Relaxed structures: Cd3ZnO4

In Cd3ZnO4, one O atom in 16 (site 2 of 3) was replaced by P or S. All runs used one cell of 32 atoms, in which the atoms and the lattice relaxed.

Cd3ZnO4 (Pmn21), relaxed in r2SCAN+rVV10:
{"group": "Pmn2_1", "cell": {"a": 7.034, "b": 6.103, "c": 5.534}, "sites": [["Cd", "2a", 0, 0.8416, 0.997], ["Cd", "4b", 0.2475, 0.6692, 0.4992], ["O", "2a", 0, 0.1741, 0.8554], ["O", "2a", 0, 0.8642, 0.3958], ["O", "4b", 0.233, 0.3229, 0.3984], ["Zn", "2a", 0, 0.1709, 0.5011]]}

Cd3ZnO4 (Pmn21), relaxed in LC-ωPBE:
{"group": "Pmn2_1", "cell": {"a": 7.001, "b": 6.065, "c": 5.551}, "sites": [["Cd", "2a", 0, 0.8416, 0.999], ["Cd", "4b", 0.248, 0.6695, 0.5008], ["O", "2a", 0, 0.1737, 0.8561], ["O", "2a", 0, 0.8615, 0.3938], ["O", "4b", 0.2343, 0.3237, 0.396], ["Zn", "2a", 0, 0.1706, 0.5022]]}

P substituting for O (site 2 of 3) in Cd3ZnO4 (Pmn21), 1 in 16, spin-polarized, relaxed in r2SCAN:
32
Lattice="0 6.1055 -5.7536 0 -6.1027 -5.7508 -7.0151 -0.0014 5.7522" pbc="T T T"
O 0 -0.892 -9.47
Zn 0 1.025 -8.991
P 0 1.175 -6.695
O 0 -5.12 -6.622
O -3.395 0.856 -6.361
O -1.853 -1.986 -6.336
Cd -1.785 -4.123 -5.912
Cd 0 5.012 -5.924
Zn -3.437 -0.996 -5.692
Cd 0 -1.027 -5.557
Cd -1.923 2.215 -5.441
O -1.682 -4.15 -3.706
O -3.517 -1.076 -3.72
O -5.333 1.954 -3.708
O -3.498 5.028 -3.721
O 0 -0.922 -3.347
O -1.678 1.994 -3.28
Cd -3.424 -5.175 -2.821
Cd -1.79 -2.128 -2.846
Cd -5.323 -1.923 -2.775
Cd -3.591 0.929 -2.822
Zn 0 0.994 -2.842
Cd -5.225 3.976 -2.847
Cd -1.692 4.181 -2.777
O -5.162 -1.987 -0.584
O -1.99 -1.923 -0.647
O -3.621 0.855 -0.609
O -5.025 4.181 -0.648
Cd -5.23 -4.125 -0.16
Zn -3.578 -0.998 0.061
Cd -5.092 2.213 0.311
O -5.337 1.992 2.472

P substituting for O (site 2 of 3) in Cd3ZnO4 (Pmn21), 1 in 16, spin-polarized, relaxed in PBEsol:
32
Lattice="0 6.0646 -5.7282 0 -6.085 -5.75 -6.9955 0.0102 5.7391" pbc="T T T"
O 0 -0.907 -9.445
Zn 0 0.999 -8.966
P 0 1.164 -6.683
O 0 -5.11 -6.616
O -1.845 -1.979 -6.332
O -3.408 0.837 -6.347
Cd -1.772 -4.108 -5.896
Cd 0 4.968 -5.89
Zn -3.434 -1.01 -5.677
Cd 0 -1.034 -5.557
Cd -1.903 2.157 -5.438
O -1.673 -4.127 -3.698
O -3.5 -1.07 -3.709
O -5.322 1.947 -3.687
O -3.496 5.004 -3.699
O 0 -0.917 -3.362
O -1.677 1.98 -3.278
Cd -3.413 -5.148 -2.821
Cd -1.781 -2.114 -2.833
Cd -5.302 -1.923 -2.783
Cd -3.582 0.927 -2.81
Zn 0 0.989 -2.836
Cd -5.215 3.961 -2.822
Cd -1.694 4.152 -2.772
O -5.151 -1.969 -0.593
O -1.979 -1.927 -0.642
O -3.587 0.848 -0.608
O -5.017 4.148 -0.631
Cd -5.223 -4.098 -0.157
Zn -3.562 -1 0.062
Cd -5.092 2.167 0.301
O -5.319 1.99 2.461

P substituting for O (site 2 of 3) in Cd3ZnO4 (Pmn21), 1 in 16, spin-polarized, relaxed in r2SCAN+rVV10:
32
Lattice="0 6.0777 -5.7292 0 -6.0776 -5.7292 -6.986 -0.0001 5.7292" pbc="T T T"
O 0 -0.893 -9.444
Zn 0 1.017 -8.97
P 0 1.191 -6.674
O 0 -5.109 -6.593
O -1.837 -1.972 -6.306
O -3.368 0.854 -6.334
Cd -1.781 -4.108 -5.907
Cd 0 4.974 -5.913
Zn -3.419 -0.99 -5.667
Cd 0 -1.008 -5.53
Cd -1.917 2.211 -5.401
O -1.678 -4.138 -3.708
O -3.502 -1.077 -3.705
O -5.308 1.939 -3.708
O -3.484 5 -3.705
O 0 -0.922 -3.328
O -1.673 1.985 -3.247
Cd -3.404 -5.158 -2.809
Cd -1.784 -2.132 -2.838
Cd -5.305 -1.908 -2.759
Cd -3.582 0.92 -2.809
Zn 0 0.985 -2.828
Cd -5.202 3.946 -2.838
Cd -1.681 4.169 -2.759
O -5.149 -1.972 -0.577
O -1.991 -1.915 -0.65
O -3.618 0.854 -0.605
O -4.995 4.163 -0.65
Cd -5.205 -4.108 -0.178
Zn -3.567 -0.99 0.062
Cd -5.069 2.211 0.329
O -5.313 1.985 2.483

P substituting for O (site 2 of 3) in Cd3ZnO4 (Pmn21), 1 in 16, spin-polarized, relaxed in HSE06:
32
Lattice="0 6.126 -5.7679 0 -6.123 -5.7649 -7.0218 -0.0015 5.7664" pbc="T T T"
O 0 -0.903 -9.481
Zn 0 1.031 -9.022
P 0 1.115 -6.708
O 0 -5.122 -6.631
O -1.861 -2.01 -6.364
O -3.402 0.87 -6.382
Cd -1.79 -4.139 -5.902
Cd 0 5.055 -5.92
Zn -3.443 -1 -5.706
Cd 0 -1.08 -5.569
Cd -1.911 2.218 -5.479
O -1.691 -4.147 -3.698
O -3.518 -1.067 -3.717
O -5.331 1.978 -3.699
O -3.503 5.058 -3.719
O 0 -0.928 -3.363
O -1.685 2.008 -3.32
Zn 0 1.004 -2.85
Cd -3.435 -5.184 -2.828
Cd -1.792 -2.119 -2.844
Cd -5.321 -1.937 -2.789
Cd -3.586 0.94 -2.83
Cd -5.23 4.006 -2.846
Cd -1.701 4.188 -2.791
O -5.161 -2.012 -0.598
O -1.971 -1.933 -0.642
O -3.62 0.868 -0.615
O -5.051 4.192 -0.644
Cd -5.232 -4.14 -0.136
Zn -3.579 -1.002 0.061
Cd -5.111 2.216 0.288
O -5.337 2.007 2.446

P substituting for O (site 2 of 3) in Cd3ZnO4 (Pmn21), 1 in 16, spin-polarized, relaxed in LC-ωPBE:
32
Lattice="0 6.08 -5.7325 0 -6.071 -5.7231 -6.9512 -0.0045 5.7278" pbc="T T T"
O 0 -0.893 -9.421
Zn 0 1.029 -8.949
P 0 1.082 -6.666
O 0 -5.073 -6.59
O -1.843 -1.999 -6.321
O -3.355 0.87 -6.342
Cd -1.776 -4.11 -5.857
Cd 0 5.028 -5.883
Zn -3.407 -0.983 -5.668
Cd 0 -1.082 -5.525
Cd -1.884 2.213 -5.441
O -1.675 -4.11 -3.672
O -3.486 -1.055 -3.694
O -5.276 1.966 -3.676
O -3.465 5.02 -3.699
O 0 -0.919 -3.342
O -1.669 1.998 -3.306
Cd -3.402 -5.141 -2.803
Cd -1.777 -2.101 -2.824
Cd -5.269 -1.918 -2.763
Cd -3.55 0.934 -2.808
Zn 0 0.999 -2.836
Cd -5.174 3.974 -2.829
Cd -1.682 4.158 -2.767
O -5.109 -2.003 -0.593
O -1.949 -1.917 -0.642
O -3.596 0.866 -0.614
O -5.003 4.159 -0.647
Cd -5.175 -4.115 -0.129
Zn -3.544 -0.988 0.06
Cd -5.067 2.208 0.287
O -5.282 1.993 2.422

S substituting for O (site 2 of 3) in Cd3ZnO4 (Pmn21), 1 in 16, relaxed in r2SCAN:
32
Lattice="0 6.092 -5.6962 0 -6.1012 -5.7061 -7.0935 0.0046 5.7012" pbc="T T T"
O 0 -0.875 -9.322
Zn 0 1.037 -8.868
O 0 -5.103 -6.566
S 0 1.143 -6.562
O -1.887 -1.97 -6.295
O -3.532 0.834 -6.315
Cd -1.779 -4.11 -5.833
Cd 0 5.022 -5.829
Zn -3.504 -1.014 -5.658
Cd 0 -1.118 -5.529
Cd -1.988 2.132 -5.465
O -3.548 -1.07 -3.684
O -3.546 5.027 -3.679
O -1.679 -4.13 -3.619
O -5.414 1.967 -3.614
O 0 -0.904 -3.337
O -1.689 1.981 -3.291
Cd -3.474 -5.148 -2.818
Cd -1.805 -2.083 -2.812
Cd -5.363 -1.943 -2.799
Cd -3.62 0.949 -2.813
Zn 0 1.015 -2.832
Cd -5.289 4.013 -2.807
Cd -1.73 4.154 -2.794
O -5.207 -1.965 -0.594
O -1.975 -1.936 -0.611
O -3.561 0.839 -0.614
O -5.118 4.161 -0.606
Cd -5.315 -4.106 -0.132
Zn -3.59 -1.01 0.043
Cd -5.105 2.136 0.236
O -5.405 1.986 2.41

S substituting for O (site 2 of 3) in Cd3ZnO4 (Pmn21), 1 in 16, relaxed in PBEsol:
32
Lattice="0 6.0749 -5.6889 0 -6.0825 -5.6972 -7.0536 0.0038 5.6931" pbc="T T T"
O 0 -0.874 -9.305
Zn 0 1.032 -8.846
O 0 -5.086 -6.559
S 0 1.128 -6.553
O -1.877 -1.967 -6.29
O -3.514 0.833 -6.309
Cd -1.768 -4.095 -5.81
Cd 0 5.014 -5.811
Zn -3.485 -1.011 -5.648
Cd 0 -1.114 -5.525
Cd -1.967 2.122 -5.466
O -3.527 -1.061 -3.678
O -3.527 5.017 -3.674
O -1.671 -4.114 -3.605
O -5.382 1.965 -3.601
O 0 -0.899 -3.343
O -1.679 1.978 -3.299
Cd -3.459 -5.129 -2.811
Cd -1.793 -2.074 -2.805
Cd -5.33 -1.941 -2.794
Cd -3.594 0.95 -2.807
Zn 0 1.014 -2.832
Cd -5.261 4.005 -2.801
Cd -1.724 4.137 -2.79
O -5.177 -1.964 -0.597
O -1.959 -1.933 -0.612
O -3.539 0.837 -0.616
O -5.095 4.146 -0.607
Cd -5.286 -4.091 -0.117
Zn -3.568 -1.007 0.045
Cd -5.087 2.126 0.227
O -5.374 1.982 2.394

S substituting for O (site 2 of 3) in Cd3ZnO4 (Pmn21), 1 in 16, relaxed in r2SCAN+rVV10:
32
Lattice="0 6.0645 -5.6702 0 -6.0751 -5.6817 -7.0709 0.0053 5.6759" pbc="T T T"
O 0 -0.874 -9.289
Zn 0 1.032 -8.843
O 0 -5.09 -6.534
S 0 1.153 -6.539
O -1.876 -1.956 -6.265
O -3.515 0.831 -6.286
Cd -1.774 -4.092 -5.823
Cd 0 4.985 -5.813
Zn -3.49 -1.01 -5.632
Cd 0 -1.104 -5.501
Cd -1.984 2.123 -5.426
O -3.536 -1.069 -3.666
O -3.535 5.001 -3.661
O -1.675 -4.114 -3.615
O -5.396 1.955 -3.609
O 0 -0.904 -3.316
O -1.684 1.971 -3.259
Cd -3.456 -5.126 -2.806
Cd -1.8 -2.082 -2.8
Cd -5.349 -1.929 -2.785
Cd -3.615 0.944 -2.8
Zn 0 1.007 -2.817
Cd -5.271 3.988 -2.794
Cd -1.722 4.141 -2.779
O -5.195 -1.95 -0.589
O -1.975 -1.929 -0.608
O -3.556 0.836 -0.61
O -5.096 4.141 -0.602
Cd -5.297 -4.087 -0.147
Zn -3.581 -1.004 0.044
Cd -5.086 2.129 0.25
O -5.387 1.976 2.416

S substituting for O (site 2 of 3) in Cd3ZnO4 (Pmn21), 1 in 16, relaxed in HSE06:
32
Lattice="0 6.1072 -5.7092 0 -6.1155 -5.7183 -7.0996 0.0042 5.7137" pbc="T T T"
O 0 -0.888 -9.33
Zn 0 1.037 -8.88
O 0 -5.106 -6.573
S 0 1.127 -6.565
O -1.885 -1.987 -6.314
O -3.544 0.847 -6.331
Cd -1.779 -4.12 -5.825
Cd 0 5.052 -5.824
Zn -3.51 -1.016 -5.67
Cd 0 -1.128 -5.55
Cd -1.981 2.133 -5.501
O -3.552 -1.067 -3.681
O -3.548 5.045 -3.676
O -1.688 -4.133 -3.613
O -5.412 1.978 -3.608
O 0 -0.912 -3.36
O -1.698 1.992 -3.326
Cd -3.486 -5.159 -2.822
Cd -1.804 -2.079 -2.818
Cd -5.362 -1.957 -2.807
Cd -3.613 0.953 -2.818
Zn 0 1.021 -2.839
Cd -5.295 4.033 -2.813
Cd -1.738 4.154 -2.803
O -5.215 -1.983 -0.6
O -1.962 -1.943 -0.614
O -3.556 0.851 -0.618
O -5.138 4.168 -0.61
Cd -5.321 -4.116 -0.111
Zn -3.589 -1.012 0.044
Cd -5.119 2.138 0.213
O -5.402 1.996 2.388

S substituting for O (site 2 of 3) in Cd3ZnO4 (Pmn21), 1 in 16, relaxed in LC-ωPBE:
32
Lattice="0 6.0504 -5.6654 0 -6.0597 -5.6754 -7.0409 0.0046 5.6704" pbc="T T T"
O 0 -0.881 -9.261
Zn 0 1.028 -8.804
O 0 -5.06 -6.524
S 0 1.12 -6.52
O -1.866 -1.969 -6.267
O -3.512 0.84 -6.285
Cd -1.764 -4.085 -5.78
Cd 0 5.003 -5.779
Zn -3.479 -1.008 -5.627
Cd 0 -1.11 -5.508
Cd -1.959 2.111 -5.458
O -3.522 -1.059 -3.653
O -1.675 -4.095 -3.587
O -5.366 1.96 -3.582
O -3.519 4.996 -3.648
O 0 -0.905 -3.338
O -1.685 1.973 -3.301
Cd -3.457 -5.112 -2.801
Cd -1.789 -2.06 -2.795
Cd -5.319 -1.938 -2.784
Cd -3.584 0.944 -2.796
Zn 0 1.012 -2.819
Cd -5.252 3.995 -2.79
Cd -1.722 4.117 -2.779
O -5.175 -1.965 -0.597
O -1.945 -1.925 -0.611
O -3.529 0.844 -0.614
O -5.096 4.13 -0.606
Cd -5.277 -4.081 -0.109
Zn -3.562 -1.004 0.044
Cd -5.082 2.116 0.213
O -5.356 1.977 2.369
